Relaxed structures: PdNi3B2

Films of PdNi3B2 with (110) faces were cut to different thicknesses. Each has the bulk's composition, and bare surfaces. Indices refer to the conventional cell of the ordered crystal (Fmm2). On the tetragonal axes of the simpler crystal in which Ni and Pd aren't told apart, (110) is of the type {112}. The in-plane lattice was held at the bulk's, and all atoms relaxed.

The (110) surface of PdNi3B2 (Fmm2), 3.7 Å film, relaxed in r2SCAN:
12
Lattice="4.2196 0 0 0 7.1149 0 0 0 16.1496" pbc="T T F"
Pd 3.096 5.847 6.823
Ni 1.891 3.511 6.855
Ni 3.077 1.349 7.226
B 0.927 5.157 7.291
B 0.96 1.927 7.421
Ni 1.004 7.112 8.038
Ni 4.002 3.555 8.112
B 4.046 5.484 8.729
B 4.079 1.599 8.859
Ni 1.93 4.906 8.924
Pd 1.91 2.289 9.327
Ni 3.115 7.069 9.294

The (110) surface of PdNi3B2 (Fmm2), 3.7 Å film, relaxed in PBEsol:
12
Lattice="4.2018 0 0 0 7.1078 0 0 0 16.1496" pbc="T T F"
Pd 3.078 5.842 6.849
Ni 1.895 3.507 6.857
Ni 3.068 1.34 7.218
B 0.932 5.157 7.286
B 0.951 1.924 7.418
Ni 0.995 7.106 8.038
Ni 3.99 3.552 8.111
B 4.035 5.478 8.732
B 4.053 1.603 8.864
Ni 1.917 4.894 8.931
Pd 1.907 2.289 9.301
Ni 3.09 7.061 9.293

The (110) surface of PdNi3B2 (Fmm2), 5.6 Å film, relaxed in r2SCAN:
18
Lattice="4.2196 0 0 0 7.1149 0 0 0 18.0177" pbc="T T F"
Ni 1.867 3.531 6.717
Pd 3.053 5.899 7.049
Ni 3.204 1.3 7.182
B 0.863 1.875 7.182
B 0.881 5.199 7.301
Ni 4.012 3.56 7.811
Ni 0.897 7.103 8.194
B 4.041 1.651 9.009
Pd 1.931 2.343 9.009
Ni 1.931 4.839 9.009
B 4.041 5.38 9.009
Ni 2.966 7.103 9.824
Ni 4.07 3.56 10.207
B 2.982 5.199 10.717
Ni 0.658 1.3 10.836
B 2.999 1.875 10.836
Pd 0.809 5.899 10.969
Ni 1.996 3.531 11.301

The (110) surface of PdNi3B2 (Fmm2), 5.6 Å film, relaxed in PBEsol:
18
Lattice="4.2018 0 0 0 7.1078 0 0 0 18.0177" pbc="T T F"
Ni 1.874 3.529 6.719
Pd 3.052 5.896 7.073
Ni 3.181 1.292 7.187
B 0.872 1.866 7.191
B 0.895 5.2 7.297
Ni 4.003 3.555 7.81
Ni 0.903 7.102 8.202
B 4.024 1.655 9.009
Pd 1.923 2.344 9.009
Ni 1.923 4.823 9.009
B 4.024 5.375 9.009
Ni 2.943 7.102 9.816
Ni 4.045 3.555 10.208
B 2.951 5.2 10.72
Ni 0.665 1.292 10.831
B 2.974 1.866 10.827
Pd 0.794 5.896 10.945
Ni 1.972 3.529 11.299

The (110) surface of PdNi3B2 (Fmm2), 7.5 Å film, relaxed in r2SCAN:
24
Lattice="4.2196 0 0 0 7.1149 0 0 0 19.8857" pbc="T T F"
Ni 1.94 3.482 6.787
Pd 3.137 5.879 6.855
Ni 3.155 1.306 7.228
B 0.922 1.872 7.272
B 1.017 5.163 7.27
Ni 4.065 3.547 7.887
Ni 1.002 7.104 8.044
B 4.128 5.414 8.742
B 4.101 1.683 8.921
Ni 2.168 4.864 8.964
Pd 1.937 2.369 9.202
Ni 3.092 0.006 9.493
Ni 3.845 3.563 10.393
Pd 0.781 5.927 10.684
Ni 0.55 1.306 10.921
B 2.837 5.24 10.965
B 2.81 1.857 11.144
Ni 1.716 3.546 11.842
Ni 2.873 7.105 11.999
B 1.702 1.605 12.615
B 1.796 5.43 12.614
Ni 3.783 4.864 12.658
Pd 3.801 2.322 13.031
Ni 0.778 7.039 13.098

The (110) surface of PdNi3B2 (Fmm2), 7.5 Å film, relaxed in PBEsol:
24
Lattice="4.2018 0 0 0 7.1078 0 0 0 19.8857" pbc="T T F"
Ni 1.929 3.483 6.787
Pd 3.113 5.878 6.905
Ni 3.13 1.297 7.242
B 0.915 1.866 7.284
B 0.999 5.169 7.277
Ni 4.042 3.542 7.881
Ni 0.978 7.099 8.079
B 4.097 5.389 8.782
B 4.063 1.7 8.949
Ni 2.126 4.841 8.973
Pd 1.924 2.375 9.193
Ni 3.049 0.007 9.517
Ni 3.859 3.56 10.369
Pd 0.783 5.929 10.693
Ni 0.58 1.288 10.913
B 2.846 5.254 10.937
B 2.812 1.835 11.103
Ni 1.728 3.545 11.806
Ni 2.866 7.096 12.005
B 1.707 1.615 12.609
Ni 3.779 4.851 12.643
B 1.791 5.42 12.602
Pd 3.796 2.324 12.981
Ni 0.778 7.037 13.098
